Crystal record: Li2Mn3SeO8 (R-3m)

The starting structure is that of Li2Ni3TeO8 (R-3m), with Ni replaced by Mn, and Te replaced by Se.

Method
VASP relaxed the atoms and the lattice in PBE+U, with PBE PAW potentials (Li_sv, O, Mn_pv, Se), a 520 eV cutoff, Gaussian smearing of 0.05 eV, U = 3.9 eV on Mn d and 5×5×5 k-points along the computed cell's own vectors. r2SCAN was run once at that geometry, with no U, from the same starting spins. The spins are collinear and spin–orbit coupling is left out, so no moment has an orbital part. An atom's moment is the part within a sphere round it, so the atoms' moments needn't add up to the cell's. In a test, such moments on V to Ni lay typically 0.2 to 0.4 μB from measured ordered moments. In a test, a search of spin orders like the one below ended with antiparallel spins for three in four known antiferromagnets, and with parallel ones for seven in eight ferromagnets.

Computing times, on virtual CPUs of a shared server
Method | k-points | Work | Runs | Total CPU time
PBE+U (VASP) | 5×5×5 | 1 cell of 14 atoms, relaxed | 6 | 1.8 h
r2SCAN (VASP) | 5×5×5 | 1 cell of 14 atoms, fixed geometry | 1 | 15 min
A total includes any relaxation, mostly from another method's geometry, and further runs for band edges, spin states, other properties or references, whose cells and meshes can differ.

A machine-learned potential finds that the relaxed structure, once disturbed, distorts and gains about 10 meV per atom or more. In a metal, r2SCAN tends to overstate moments. The PBE+U formation energy is against the pure elements, each relaxed by the same method but with no U on Mn. It includes the fitted corrections of Wang et al. (2021) that the Materials Project uses: −0.687 eV for each O and −1.668 eV for each Mn. In a test on known compounds, such values lay typically 0.05 eV per atom from measured enthalpies, and over 0.18 in one case of ten. It doesn't show whether the crystal is stable against other compounds.

Structure
The crystal is trigonal (R-3m). Its 14-atom cell in JSON:
{"lattice_angstrom": [[3.0113, 1.7386, 5.0084], [-3.0113, 1.7386, 5.0084], [0.0, -3.4771, 5.0084]], "species": ["Li", "Li", "O", "O", "O", "O", "O", "O", "O", "O", "Mn", "Mn", "Mn", "Se"], "fractional": [[0.1416, 0.1416, 0.1416], [0.8584, 0.8584, 0.8584], [0.2717, 0.2717, 0.2717], [0.2816, 0.2816, 0.7169], [0.2816, 0.7169, 0.2816], [0.7169, 0.2816, 0.2816], [0.2831, 0.7184, 0.7184], [0.7184, 0.2831, 0.7184], [0.7184, 0.7184, 0.2831], [0.7283, 0.7283, 0.7283], [0.0, 0.5, 0.5], [0.5, 0.0, 0.5], [0.5, 0.5, 0.0], [0.5, 0.5, 0.5]]}

Spin moments in μB, in the same order of atoms:
PBE+U: 0.00 0.00 −0.12 0.02 0.02 0.02 0.02 0.02 0.02 −0.12 4.14 4.14 4.14 0.02
r2SCAN: 0.00 0.00 −0.05 0.05 0.05 0.05 0.05 0.05 0.05 −0.05 3.95 3.95 3.95 0.01

Results
Property | Method and value
Net spin moment of the 14-atom cell | PBE+U gives 12.75 μB, r2SCAN gives 12.52 μB
Formation energy | PBE+U gives −1.843 eV/atom
Volume | PBE+U gives 11.24 Å³ per atom

In PBE+U the state given has parallel spins, and no gap or one of under 0.1 eV. Its spins started with sizes of 5 μB on Mn. The crystal was first relaxed from a start with parallel spins, and two other patterns of signs were then tried at that geometry. The first state is the one given. The nearest other had antiparallel spins that cancel, and lay 18 meV per atom of Mn above it. An order that wasn't tried may lie lower. The relaxation kept the symmetry of the atoms and their starting spins. Any distortions of under 0.02 Å were then averaged out.